Relaxed structures: MgCd2Hg3Te6

One point defect at a time was put into MgCd2Hg3Te6: Cd vacancy (site 2 of 2); Te vacancy (next to 3 Hg and 1 Mg). The perfect cell has 36 atoms. Its lattice was held, and the atoms relaxed.

A neutral Cd vacancy (site 2 of 2) in MgCd2Hg3Te6 (P3m1), 36-atom cell, relaxed in r2SCAN (VASP):
{"group": "P31m", "cell": {"a": 8.034, "c": 22.631}, "sites": [["Cd", "2b", "1/3", "2/3", 0.6719], ["Cd", "3c", 0, 0.3345, 0.8254], ["Hg", "1a", 0, 0, 0.1675], ["Hg", "2b", "1/3", "2/3", 0.1678], ["Hg", "3c", 0, 0.6661, 0.9966], ["Hg", "3c", 0, 0.6818, 0.5042], ["Mg", "3c", 0, 0.3336, 0.3379], ["Te", "1a", 0, 0, 0.0414], ["Te", "1a", 0, 0, 0.5552], ["Te", "2b", "1/3", "2/3", 0.0418], ["Te", "2b", "1/3", "2/3", 0.5422], ["Te", "3c", 0, 0.3115, 0.7018], ["Te", "3c", 0, 0.3333, 0.2117], ["Te", "3c", 0, 0.6669, 0.8714], ["Te", "3c", 0, 0.6676, 0.3751]]}

A neutral Cd vacancy (site 2 of 2) in MgCd2Hg3Te6 (P3m1), 36-atom cell, relaxed in PBEsol (VASP):
{"group": "P31m", "cell": {"a": 7.97, "c": 22.439}, "sites": [["Cd", "2b", "1/3", "2/3", 0.6727], ["Cd", "3c", 0, 0.334, 0.8242], ["Hg", "1a", 0, 0, 0.1668], ["Hg", "2b", "1/3", "2/3", 0.167], ["Hg", "3c", 0, 0.6661, 0.9956], ["Hg", "3c", 0, 0.6829, 0.5062], ["Mg", "3c", 0, 0.334, 0.3383], ["Te", "1a", 0, 0, 0.0404], ["Te", "1a", 0, 0, 0.5596], ["Te", "2b", "1/3", "2/3", 0.0408], ["Te", "2b", "1/3", "2/3", 0.5433], ["Te", "3c", 0, 0.3069, 0.7003], ["Te", "3c", 0, 0.3334, 0.211], ["Te", "3c", 0, 0.6665, 0.8701], ["Te", "3c", 0, 0.6682, 0.3774]]}

A neutral Te vacancy (next to 3 Hg and 1 Mg) in MgCd2Hg3Te6 (P3m1), 36-atom cell, relaxed in r2SCAN (VASP):
35
Lattice="6.9579 4.0171 0 0 -8.0343 0 0 0 -22.6309" pbc="T T T"
Hg 0.117 -7.954 -22.593
Hg 2.306 -4.164 -22.593
Te 4.593 0.022 -19.953
Te 2.286 -4.009 -19.759
Te 6.93 -3.998 -19.759
Cd 2.338 -1.297 -18.871
Cd 6.876 -1.295 -18.878
Cd 4.608 2.635 -18.871
Te 0.033 -5.38 -16.003
Te 2.358 -1.366 -16
Te 4.677 2.651 -16
Cd 0.038 -2.709 -15.043
Cd 4.68 -2.703 -15.043
Cd 2.362 1.309 -15.044
Te 0.092 -2.738 -12.179
Te 4.731 -2.737 -12.179
Te 2.448 1.259 -12.176
Hg 2.409 -4.095 -11.238
Hg 0.107 -0.048 -11.237
Hg 4.773 -0.084 -11.139
Te 2.484 -4.12 -8.354
Te 0.166 -0.1 -8.354
Te 4.819 -0.11 -8.259
Mg 0.204 -5.48 -7.52
Mg 2.458 -1.47 -7.443
Mg 4.816 2.614 -7.443
Hg 0.989 -5.931 -4.777
Te 2.487 -1.131 -4.683
Te 4.538 2.421 -4.683
Hg 4.07 -3.143 -3.567
Hg 0.114 -1.961 -3.567
Te 2.123 -6.585 -1.35
Te 4.589 -2.656 -0.87
Te 6.911 1.366 -0.869
Hg 4.366 0.154 -0.306

A neutral Te vacancy (next to 3 Hg and 1 Mg) in MgCd2Hg3Te6 (P3m1), 36-atom cell, relaxed in PBEsol (VASP):
35
Lattice="6.9021 3.9849 0 0 -7.9698 0 0 0 -22.4394" pbc="T T T"
Hg 0.094 -7.873 -22.437
Te 4.555 0.024 -19.772
Te 2.266 -3.98 -19.617
Te 6.878 -3.962 -19.617
Cd 2.307 -1.297 -18.718
Cd 6.832 -1.291 -18.717
Cd 4.574 2.631 -18.717
Te 0.033 -5.337 -15.873
Te 2.337 -1.356 -15.875
Te 4.64 2.632 -15.875
Cd 0.036 -2.686 -14.92
Cd 4.64 -2.68 -14.92
Cd 2.345 1.298 -14.921
Te 0.087 -2.712 -12.084
Te 4.687 -2.715 -12.084
Te 2.432 1.246 -12.08
Hg 2.381 -4.064 -11.151
Hg 0.103 -0.041 -11.151
Hg 4.737 -0.086 -11.044
Te 2.456 -4.091 -8.299
Te 0.163 -0.092 -8.299
Te 4.794 -0.118 -8.189
Mg 0.217 -5.446 -7.355
Mg 2.436 -1.456 -7.382
Mg 4.774 2.593 -7.382
Hg 1.157 -5.987 -4.702
Te 2.453 -1.077 -4.62
Te 4.455 2.392 -4.619
Hg 4.02 -3.099 -3.534
Hg 0.088 -1.937 -3.534
Te 2.116 -6.538 -1.373
Te 4.541 -2.623 -0.853
Te 6.841 1.36 -0.852
Hg 4.324 0.158 -0.246
Hg 2.263 -4.118 0.002
